Relaxed structures: BeZnSn2As4

In BeZnSn2As4, one Sn atom in 10 (site 1 of 2) was replaced by Ga, Pb or Bi. All runs used one cell of 40 atoms, in which the atoms and the lattice relaxed.

BeZnSn2As4 (I-4), relaxed in r2SCAN+rVV10:
{"group": "I-4", "cell": {"a": 5.707, "c": 11.511}, "sites": [["As", "8g", 0.2113, 0.2362, 0.1197], ["Be", "2a", 0, 0, 0], ["Sn", "2b", 0, 0, 0.5], ["Sn", "2d", 0, 0.5, 0.75], ["Zn", "2c", 0, 0.5, 0.25]]}

Ga substituting for Sn (site 1 of 2) in BeZnSn2As4 (I-4), 1 in 10, relaxed in r2SCAN:
{"group": "I-4", "cell": {"a": 12.766, "c": 11.494}, "sites": [["As", "8g", 0.0314, 0.6482, 0.6198], ["As", "8g", 0.0452, 0.1602, 0.3883], ["As", "8g", 0.0525, 0.1315, 0.8793], ["As", "8g", 0.0692, 0.6529, 0.1205], ["As", "8g", 0.2326, 0.2484, 0.6204], ["Be", "2a", 0, 0, 0], ["Be", "8g", 0.0995, 0.2976, 0.4986], ["Ga", "2b", 0, 0, 0.5], ["Sn", "2c", 0, 0.5, 0.25], ["Sn", "8g", 0.0995, 0.3, 0.9999], ["Sn", "8g", 0.1005, 0.8033, 0.747], ["Zn", "2d", 0, 0.5, 0.75], ["Zn", "8g", 0.0971, 0.8007, 0.2536]]}

Ga substituting for Sn (site 1 of 2) in BeZnSn2As4 (I-4), 1 in 10, relaxed in PBEsol:
{"group": "I-4", "cell": {"a": 12.703, "c": 11.454}, "sites": [["As", "8g", 0.0302, 0.6478, 0.6196], ["As", "8g", 0.0448, 0.1611, 0.3888], ["As", "8g", 0.053, 0.1303, 0.8795], ["As", "8g", 0.0704, 0.6534, 0.1203], ["As", "8g", 0.2311, 0.248, 0.6204], ["Be", "2a", 0, 0, 0], ["Be", "8g", 0.0996, 0.2978, 0.4986], ["Ga", "2b", 0, 0, 0.5], ["Sn", "2c", 0, 0.5, 0.25], ["Sn", "8g", 0.0996, 0.3, 0], ["Sn", "8g", 0.1006, 0.8033, 0.747], ["Zn", "2d", 0, 0.5, 0.75], ["Zn", "8g", 0.0969, 0.8006, 0.2535]]}

Ga substituting for Sn (site 1 of 2) in BeZnSn2As4 (I-4), 1 in 10, relaxed in r2SCAN+rVV10:
{"group": "I-4", "cell": {"a": 12.715, "c": 11.449}, "sites": [["As", "8g", 0.0312, 0.648, 0.6198], ["As", "8g", 0.0451, 0.1603, 0.3884], ["As", "8g", 0.0527, 0.1313, 0.8793], ["As", "8g", 0.0695, 0.653, 0.1205], ["As", "8g", 0.2323, 0.2484, 0.6205], ["Be", "2a", 0, 0, 0], ["Be", "8g", 0.0996, 0.2976, 0.4986], ["Ga", "2b", 0, 0, 0.5], ["Sn", "2c", 0, 0.5, 0.25], ["Sn", "8g", 0.0994, 0.3001, 0], ["Sn", "8g", 0.1005, 0.8033, 0.747], ["Zn", "2d", 0, 0.5, 0.75], ["Zn", "8g", 0.097, 0.8007, 0.2536]]}

Ga substituting for Sn (site 1 of 2) in BeZnSn2As4 (I-4), 1 in 10, relaxed in HSE06:
{"group": "I-4", "cell": {"a": 12.75, "c": 11.548}, "sites": [["As", "8g", 0.0319, 0.649, 0.6192], ["As", "8g", 0.0462, 0.1604, 0.3885], ["As", "8g", 0.0516, 0.132, 0.88], ["As", "8g", 0.0687, 0.652, 0.1197], ["As", "8g", 0.2327, 0.2492, 0.6198], ["Be", "2a", 0, 0, 0], ["Be", "8g", 0.0995, 0.2978, 0.4987], ["Ga", "2b", 0, 0, 0.5], ["Sn", "2c", 0, 0.5, 0.25], ["Sn", "8g", 0.0996, 0.3, 0], ["Sn", "8g", 0.1007, 0.8032, 0.7472], ["Zn", "2d", 0, 0.5, 0.75], ["Zn", "8g", 0.0969, 0.8007, 0.2534]]}

Pb substituting for Sn (site 1 of 2) in BeZnSn2As4 (I-4), 1 in 10, relaxed in r2SCAN:
{"group": "I-4", "cell": {"a": 12.835, "c": 11.573}, "sites": [["As", "8g", 0.0325, 0.648, 0.6199], ["As", "8g", 0.0491, 0.1727, 0.3764], ["As", "8g", 0.0518, 0.1322, 0.8803], ["As", "8g", 0.0672, 0.6518, 0.1191], ["As", "8g", 0.2309, 0.2475, 0.619], ["Be", "2a", 0, 0, 0], ["Be", "8g", 0.0997, 0.301, 0.4999], ["Pb", "2b", 0, 0, 0.5], ["Sn", "2c", 0, 0.5, 0.25], ["Sn", "8g", 0.1007, 0.2998, 0], ["Sn", "8g", 0.1009, 0.7993, 0.751], ["Zn", "2d", 0, 0.5, 0.75], ["Zn", "8g", 0.1005, 0.7997, 0.2488]]}

Pb substituting for Sn (site 1 of 2) in BeZnSn2As4 (I-4), 1 in 10, relaxed in PBEsol:
{"group": "I-4", "cell": {"a": 12.767, "c": 11.536}, "sites": [["As", "8g", 0.0313, 0.6476, 0.6199], ["As", "8g", 0.0486, 0.174, 0.3767], ["As", "8g", 0.0522, 0.1308, 0.8804], ["As", "8g", 0.0686, 0.6522, 0.1189], ["As", "8g", 0.2297, 0.247, 0.6188], ["Be", "2a", 0, 0, 0], ["Be", "8g", 0.0996, 0.301, 0.5001], ["Pb", "2b", 0, 0, 0.5], ["Sn", "2c", 0, 0.5, 0.25], ["Sn", "8g", 0.1007, 0.2997, 0.9999], ["Sn", "8g", 0.1009, 0.7994, 0.751], ["Zn", "2d", 0, 0.5, 0.75], ["Zn", "8g", 0.1006, 0.7996, 0.2489]]}

Pb substituting for Sn (site 1 of 2) in BeZnSn2As4 (I-4), 1 in 10, relaxed in r2SCAN+rVV10:
{"group": "I-4", "cell": {"a": 12.782, "c": 11.527}, "sites": [["As", "8g", 0.0323, 0.6479, 0.62], ["As", "8g", 0.049, 0.1729, 0.3765], ["As", "8g", 0.0519, 0.1319, 0.8803], ["As", "8g", 0.0675, 0.652, 0.1191], ["As", "8g", 0.2307, 0.2473, 0.619], ["Be", "2a", 0, 0, 0], ["Be", "8g", 0.0996, 0.301, 0.5], ["Pb", "2b", 0, 0, 0.5], ["Sn", "2c", 0, 0.5, 0.25], ["Sn", "8g", 0.1007, 0.2997, 0.9999], ["Sn", "8g", 0.1009, 0.7994, 0.751], ["Zn", "2d", 0, 0.5, 0.75], ["Zn", "8g", 0.1005, 0.7996, 0.2489]]}

Pb substituting for Sn (site 1 of 2) in BeZnSn2As4 (I-4), 1 in 10, relaxed in HSE06:
{"group": "I-4", "cell": {"a": 12.838, "c": 11.58}, "sites": [["As", "8g", 0.0329, 0.6489, 0.6194], ["As", "8g", 0.0499, 0.1719, 0.3774], ["As", "8g", 0.0509, 0.1325, 0.8808], ["As", "8g", 0.0668, 0.651, 0.1186], ["As", "8g", 0.2316, 0.2483, 0.6184], ["Be", "2a", 0, 0, 0], ["Be", "8g", 0.0998, 0.301, 0.5], ["Pb", "2b", 0, 0, 0.5], ["Sn", "2c", 0, 0.5, 0.25], ["Sn", "8g", 0.1006, 0.2998, 0.9998], ["Sn", "8g", 0.1008, 0.7994, 0.7509], ["Zn", "2d", 0, 0.5, 0.75], ["Zn", "8g", 0.1005, 0.7996, 0.249]]}

Bi substituting for Sn (site 1 of 2) in BeZnSn2As4 (I-4), 1 in 10, spin-polarized, relaxed in r2SCAN:
{"group": "I-4", "cell": {"a": 12.86, "c": 11.583}, "sites": [["As", "8g", 0.033, 0.648, 0.6202], ["As", "8g", 0.0506, 0.1774, 0.3728], ["As", "8g", 0.0515, 0.1322, 0.8803], ["As", "8g", 0.0668, 0.6515, 0.1186], ["As", "8g", 0.2299, 0.2472, 0.6184], ["Be", "2a", 0, 0, 0], ["Be", "8g", 0.0993, 0.3022, 0.5002], ["Bi", "2b", 0, 0, 0.5], ["Sn", "2c", 0, 0.5, 0.25], ["Sn", "8g", 0.1012, 0.2995, 0.0001], ["Sn", "8g", 0.1015, 0.7986, 0.7519], ["Zn", "2d", 0, 0.5, 0.75], ["Zn", "8g", 0.1011, 0.7993, 0.2478]]}

Bi substituting for Sn (site 1 of 2) in BeZnSn2As4 (I-4), 1 in 10, spin-polarized, relaxed in PBEsol:
{"group": "I-4", "cell": {"a": 12.791, "c": 11.544}, "sites": [["As", "8g", 0.0319, 0.6475, 0.62], ["As", "8g", 0.0499, 0.1785, 0.3733], ["As", "8g", 0.0518, 0.1309, 0.8806], ["As", "8g", 0.0687, 0.6518, 0.1187], ["As", "8g", 0.2286, 0.2468, 0.6183], ["Be", "2a", 0, 0, 0], ["Be", "8g", 0.0991, 0.302, 0.5006], ["Bi", "2b", 0, 0, 0.5], ["Sn", "2c", 0, 0.5, 0.25], ["Sn", "8g", 0.101, 0.2995, 0.0004], ["Sn", "8g", 0.1015, 0.7986, 0.7518], ["Zn", "2d", 0, 0.5, 0.75], ["Zn", "8g", 0.1014, 0.7994, 0.2478]]}

Bi substituting for Sn (site 1 of 2) in BeZnSn2As4 (I-4), 1 in 10, spin-polarized, relaxed in r2SCAN+rVV10:
{"group": "I-4", "cell": {"a": 12.807, "c": 11.537}, "sites": [["As", "8g", 0.0328, 0.6479, 0.6202], ["As", "8g", 0.0504, 0.1777, 0.3728], ["As", "8g", 0.0516, 0.1319, 0.8803], ["As", "8g", 0.0671, 0.6516, 0.1186], ["As", "8g", 0.2296, 0.2471, 0.6184], ["Be", "2a", 0, 0, 0], ["Be", "8g", 0.0993, 0.3023, 0.5003], ["Bi", "2b", 0, 0, 0.5], ["Sn", "2c", 0, 0.5, 0.25], ["Sn", "8g", 0.1013, 0.2994, 0.0001], ["Sn", "8g", 0.1015, 0.7986, 0.7519], ["Zn", "2d", 0, 0.5, 0.75], ["Zn", "8g", 0.1013, 0.7993, 0.2477]]}
